Crystal record: BaSnCl4 (R-3m)

BaSnCl4 was derived from PbSnCl4 (C2/m; itself made from PbI2 by substitution) by replacing Pb by Ba.

The geometry is from rev-vdW-DF2 (Quantum ESPRESSO, 60 Ry cutoff) under symmetry constraints. Single-point runs followed with G0W0@PBE (ABINIT), GLLB-SC (GPAW) and the hybrid HSE06 (VASP).

Computing times, on virtual CPUs of a shared server
Method | k-points | One run
rev-vdW-DF2 (Quantum ESPRESSO) | 6×6×3 | 2.5 min on 8 CPUs
GLLB-SC (GPAW) | 6×6×3 | not given
HSE06 (VASP) | 3×3×2 | not given
G0W0@PBE (ABINIT) | 3×3×2 | not given
One run is the wall time to compute the 6-atom cell from scratch, at fixed geometry with those k-points, plus any analysis of its bands, orbitals and charges, which differs between methods.

The cell's proportions changed by 51% as it relaxed. The G0W0@PBE k-mesh misses a band edge, which was reached by a step of 0.12 eV along the rev-vdW-DF2 bands. The HSE06 k-mesh misses a band edge, which was reached by a step of 0.12 eV along the rev-vdW-DF2 bands.

Property | Method and value
Band gap (eV) | rev-vdW-DF2 gives 3.63, G0W0@PBE gives 5.30, GLLB-SC gives 6.00, HSE06 gives 4.67
Formation energy (eV/atom) | rev-vdW-DF2 gives −1.956
Volume per atom (Å³) | rev-vdW-DF2 gives 29.88
Harmonic-mean electron mass (m_e) | rev-vdW-DF2 gives 0.749

In rev-vdW-DF2 the gap is indirect; the valence edge is mainly Cl p and Sn s; the conduction edge is mainly Sn p. LDA in the program VASP has no result, as it relaxes the parent to another structure.

The crystal is trigonal (R-3m). Its primitive cell in POSCAR format:
BaSnCl4
1.0
4.3212 -2.5275 -0.702
4.3212 2.5275 -0.702
-1.5817 0 8.4649
Cl Sn Ba
4 1 1
Direct
0.8697 0.8697 0.6092
0.6209 0.6209 0.8627
0.3791 0.3791 0.1373
0.1303 0.1303 0.3908
0.5 0.5 0.5
0 0 0

Ba has 8 Cl at 3.12 to 3.17 Å; Sn has 8 Cl at 2.94 to 3.05 Å.